Magnetic moments of Nd3CoGe2 (Pnma)

The starting structure is Materials Project mp-1210091.

VASP relaxed the atoms and the lattice in PBE, with PBE PAW potentials (Co, Ge_d, Nd_3), a 520 eV cutoff, Gaussian smearing of 0.1 eV and 2×6×2 k-points along the computed cell's own vectors. The spins are collinear and spin–orbit coupling is left out, so no moment has an orbital part. An atom's moment is the part within a sphere round it, so the atoms' moments needn't add up to the cell's.

Computing times, on virtual CPUs of a shared server
Method | k-points | Work | Runs | Total CPU time
PBE (VASP) | 2×6×2 | 1 cell of 24 atoms, relaxed | 5 | 13 h
A total includes any relaxation, mostly from another method's geometry, and further runs for band edges, spin states, other properties or references, whose cells and meshes can differ.

The 4f electrons of Nd are frozen in the core, as in Nd³⁺, so no computed moment includes theirs. By Hund's rules the free ion has 3.27 μB, from spin and orbit together, and a crystal's field can lower that. The PBE formation energy is against the pure elements, each relaxed by the same method, and has no fitted corrections. In a test on known compounds, such values lay typically 0.05 eV per atom from measured enthalpies, and over 0.18 in one case of ten. It doesn't show whether the crystal is stable against other compounds.

Property | Method and value
Net spin moment of the 24-atom cell, without the 4f electrons of Nd | PBE gives 0.00 μB
Formation energy | PBE gives −0.658 eV/atom
Volume | PBE gives 24.43 Å³ per atom

In PBE the state given has no atom with a moment of 0.1 μB or more, and no gap or one of under 0.1 eV. Its spins started with sizes of 2.5 μB on Co. The crystal was first relaxed from a start with parallel spins, and two other patterns of signs were then tried at that geometry. Both ended with much the same moments as the first. An order that wasn't tried may lie lower. The relaxation kept the symmetry of the atoms and their starting spins. Any distortions of under 0.02 Å were then averaged out.

The crystal is orthorhombic (Pnma). Its 24-atom cell in fractional coordinates:
a, b, c = 11.952, 4.242, 11.564 Å; α, β, γ = 90°, 90°, 90°
Co 0.1322 0.25 0.1332
Co 0.8678 0.75 0.8668
Co 0.3678 0.75 0.6332
Co 0.6322 0.25 0.3668
Ge 0.477 0.25 0.6845
Ge 0.523 0.75 0.3155
Ge 0.023 0.75 0.1845
Ge 0.977 0.25 0.8155
Ge 0.3042 0.25 0.0053
Ge 0.6958 0.75 0.9947
Ge 0.1958 0.75 0.5053
Ge 0.8042 0.25 0.4947
Nd 0.0553 0.25 0.3711
Nd 0.9447 0.75 0.6289
Nd 0.4447 0.75 0.8711
Nd 0.5553 0.25 0.1289
Nd 0.222 0.25 0.7014
Nd 0.778 0.75 0.2986
Nd 0.278 0.75 0.2014
Nd 0.722 0.25 0.7986
Nd 0.3815 0.25 0.4447
Nd 0.6185 0.75 0.5553
Nd 0.1185 0.75 0.9447
Nd 0.8815 0.25 0.0553

Spin moments in μB, without the 4f electrons of Nd, in the same order of atoms:
PBE: 0.00 0.00 0.00 0.00 0.00 0.00 0.00 0.00 0.00 0.00 0.00 0.00 0.00 0.00 0.00 0.00 0.00 0.00 0.00 0.00 0.00 0.00 0.00 0.00

The measured lattice constant b is 4.254 Å at 2 K (Manfrinetti et al., 2011), while PBE gives 4.242 Å. The measured lattice constant c is 11.32 Å at 2 K (Manfrinetti et al., 2011), while PBE gives 11.564 Å. The measured lattice constant a is 11.819 Å at 2 K (Manfrinetti et al., 2011), while PBE gives 11.952 Å. The measured ordered moment of Nd is 3.1 μB at 2 K (Manfrinetti et al., 2011; it includes the orbital moment).